Relaxed structures: SiC

Hydrostatic pressure was applied to SiC. The atoms and the lattice relaxed at each pressure.

SiC (Imm2), relaxed in HSE06 (VASP):
{"group": "Imm2", "cell": {"a": 3.06, "b": 5.627, "c": 5.195}, "sites": [["C", "4d", 0, 0.1428, 0.1844], ["Si", "4d", 0, 0.2071, 0.8156]]}

SiC (Imm2), relaxed in WC (SIESTA):
{"group": "Imm2", "cell": {"a": 3.086, "b": 5.674, "c": 5.239}, "sites": [["C", "4d", 0, 0.1426, 0.184], ["Si", "4d", 0, 0.207, 0.816]]}

SiC (Imm2), at 2 GPa, relaxed in r2SCAN (VASP):
{"group": "Imm2", "cell": {"a": 3.059, "b": 5.621, "c": 5.198}, "sites": [["C", "4d", 0, 0.3557, 0.1843], ["Si", "4d", 0, 0.2932, 0.8157]]}

SiC (Imm2), at 2 GPa, relaxed in PBEsol (Quantum ESPRESSO):
{"group": "Imm2", "cell": {"a": 3.057, "b": 5.629, "c": 5.176}, "sites": [["C", "4d", 0, 0.1418, 0.1848], ["Si", "4d", 0, 0.2072, 0.8152]]}

SiC (Imm2), at 2 GPa, relaxed in HSE06 (VASP):
{"group": "Imm2", "cell": {"a": 3.051, "b": 5.613, "c": 5.172}, "sites": [["C", "4d", 0, 0.1427, 0.1845], ["Si", "4d", 0, 0.207, 0.8155]]}

SiC (Imm2), at 2 GPa, relaxed in WC (SIESTA):
{"group": "Imm2", "cell": {"a": 3.076, "b": 5.658, "c": 5.214}, "sites": [["C", "4d", 0, 0.1426, 0.1843], ["Si", "4d", 0, 0.2069, 0.8157]]}

SiC (Imm2), at 4 GPa, relaxed in HSE06 (VASP):
{"group": "Imm2", "cell": {"a": 3.043, "b": 5.599, "c": 5.15}, "sites": [["C", "4d", 0, 0.3574, 0.1848], ["Si", "4d", 0, 0.293, 0.8152]]}

SiC (Imm2), at 4 GPa, relaxed in WC (SIESTA):
{"group": "Imm2", "cell": {"a": 3.067, "b": 5.643, "c": 5.19}, "sites": [["C", "4d", 0, 0.3575, 0.1845], ["Si", "4d", 0, 0.2932, 0.8155]]}

SiC (Imm2), at 8 GPa, relaxed in HSE06 (VASP):
{"group": "Imm2", "cell": {"a": 3.026, "b": 5.574, "c": 5.107}, "sites": [["C", "4d", 0, 0.1425, 0.1852], ["Si", "4d", 0, 0.2068, 0.8148]]}

SiC (Imm2), at 8 GPa, relaxed in WC (SIESTA):
{"group": "Imm2", "cell": {"a": 3.05, "b": 5.615, "c": 5.144}, "sites": [["C", "4d", 0, 0.1424, 0.1849], ["Si", "4d", 0, 0.2065, 0.8151]]}
